Relaxed structures: TiS2

In TiS2, a fraction x of the Ti atoms was replaced by Hf. Every composition used one cell of 12 atoms with 4 of these sites, and the atoms and the lattice relaxed.

HfTi3S8 (R-3m), relaxed in r2SCAN (VASP):
{"group": "R-3m", "cell": {"a": 6.964, "c": 17.585}, "sites": [["Hf", "3a", 0, 0, 0], ["S", "6c", 0, 0, 0.2446], ["S", "18h", 0.0024, 0.5012, 0.7543], ["Ti", "9d", 0, 0.5, 0.5]]}

HfTi3S8 (R-3m), relaxed in PBEsol (GPAW):
{"group": "R-3m", "cell": {"a": 6.828, "c": 17.351}, "sites": [["Hf", "3a", 0, 0, 0], ["S", "6c", 0, 0, 0.2467], ["S", "18h", 0.0056, 0.5028, 0.2462], ["Ti", "9d", 0, 0.5, 0.5]]}

HfTiS4 (Imma), relaxed in PBEsol (GPAW):
{"group": "Imma", "cell": {"a": 6.87, "b": 7.184, "c": 9.916}, "sites": [["Hf", "4b", 0, 0, 0.5], ["S", "8h", 0, 0.0121, 0.2466], ["S", "8i", 0.2426, 0.25, 0.0045], ["Ti", "4c", 0.25, 0.25, 0.25]]}

HfTiS4 (Imma), relaxed in SG4 (VASP):
{"group": "Imma", "cell": {"a": 6.849, "b": 7.16, "c": 9.886}, "sites": [["Hf", "4b", 0, 0, 0.5], ["S", "8h", 0, 0.0115, 0.2466], ["S", "8i", 0.2426, 0.25, 0.0043], ["Ti", "4c", 0.25, 0.25, 0.25]]}

HfTiS4 (Imma), relaxed in LDA (SIESTA):
{"group": "Imma", "cell": {"a": 6.77, "b": 7.069, "c": 9.759}, "sites": [["Hf", "4b", 0, 0, 0.5], ["S", "8h", 0, 0.0089, 0.2453], ["S", "8i", 0.2402, 0.25, 0.0026], ["Ti", "4c", 0.25, 0.25, 0.25]]}

Hf3TiS8 (R-3m), relaxed in r2SCAN (VASP):
{"group": "R-3m", "cell": {"a": 7.285, "c": 17.359}, "sites": [["Hf", "9e", 0, 0.5, 0], ["S", "6c", 0, 0, 0.2513], ["S", "18h", 0.0152, 0.5076, 0.2481], ["Ti", "3b", 0, 0, 0.5]]}

Hf3TiS8 (R-3m), relaxed in PBEsol (GPAW):
{"group": "R-3m", "cell": {"a": 7.2, "c": 17.088}, "sites": [["Hf", "9e", 0, 0.5, 0], ["S", "6c", 0, 0, 0.2486], ["S", "18h", 0.0102, 0.5051, 0.247], ["Ti", "3b", 0, 0, 0.5]]}

HfS2 (Fd-3m), relaxed in r2SCAN (VASP):
{"group": "Fd-3m", "origin": 2, "cell": {"a": 10.328}, "sites": [["Hf", "16c", 0, 0, 0], ["S", "32e", 0.0039, 0.0039, 0.2461]]}

HfS2 (Fd-3m), relaxed in PBEsol (GPAW):
{"group": "Fd-3m", "origin": 2, "cell": {"a": 10.215}, "sites": [["Hf", "16c", 0, 0, 0], ["S", "32e", 0.0018, 0.0018, 0.2482]]}

HfS2 (Fd-3m), relaxed in SG4 (VASP):
{"group": "Fd-3m", "origin": 2, "cell": {"a": 10.179}, "sites": [["Hf", "16c", 0, 0, 0], ["S", "32e", 0.0018, 0.0018, 0.2482]]}
